Monoclinic Pb4SnSe2Te3 from first principles

The starting structure is that of PbTe (Fm-3m), with 1/5 of the Pb replaced by Sn and 2/5 of the Te replaced by Se in one ordered arrangement.

HSE06: hybrid DFT (our DFT code), gave the structure
r2SCAN: meta-GGA DFT (our DFT code), relaxed for itself
PET-OMAD-S: machine-learned potential, relaxed for itself

Computing times, on virtual CPUs of a shared AMD EPYC server
Method | k-points | One run
HSE06 (our DFT code) | 5×5×5 | 3.3 min on 8 CPUs
r2SCAN (our DFT code) | 5×5×5 | 2.4 min on 2 CPUs
r2SCAN+rVV10 (our DFT code) | 5×5×5 | 67 s on 2 CPUs
HSEsol (VASP) | 3×3×3 | not given
PET-OMAD-S | n/a | under 1 s on 1 CPU
One run is the wall time to compute the 10-atom cell from scratch, at fixed geometry with those k-points, plus any analysis of its bands, orbitals and charges, which differs between methods.

Spin-orbit coupling is left out of the properties listed below, though the crystal holds Pb and Te.

The crystal is monoclinic, Cm (No. 8), with a = 15.038 Å, b = 4.489 Å, c = 11.008 Å, β = 119.8°. Its sites are Se 2a (0.9935, 0, 0.9903), 2a (0.1938, 0, 0.8051); Sn 2a (0.8058, 0, 0.7148); Te 2a (0.8032, 0, 0.2018), 2a (0.5968, 0, 0.4033), 2a (0.3848, 0, 0.6028); Pb 2a (0.1977, 0, 0.2873), 2a (0.0100, 0, 0.5134), 2a (0.6077, 0, 0.8964), 2a (0.4068, 0, 0.0847).

The polar vibrations of monochalcogenides of Ge, Sn or Pb are sensitive to the pseudopotential, the basis and, with a narrow gap or none, the k-mesh. Under one functional, two programs can differ on them by tens of cm⁻¹, and even on whether the cell is stable, so a difference between methods needn't come from the functional. At 0 K, PBEsol in our DFT code finds no imaginary vibration at the zone centre.

Property | Method and value
Band gap (eV) | HSE06 gives 0.85, r2SCAN gives 0.76
Formation energy (eV/atom) | HSE06 gives −0.471, r2SCAN gives −0.514, PET-OMAD-S gives −0.410
Volume per atom (Å³) | HSE06 gives 32.23, r2SCAN gives 32.46, PET-OMAD-S gives 30.92
Bulk modulus (GPa) | PET-OMAD-S gives 43

In HSE06 the gap is nearly direct. PBEsol in our DFT code disagrees on the band gap, giving 0.26 eV. Local-orbital PBEsol in the program PySCF disagrees on the band gap, giving 0.41 eV.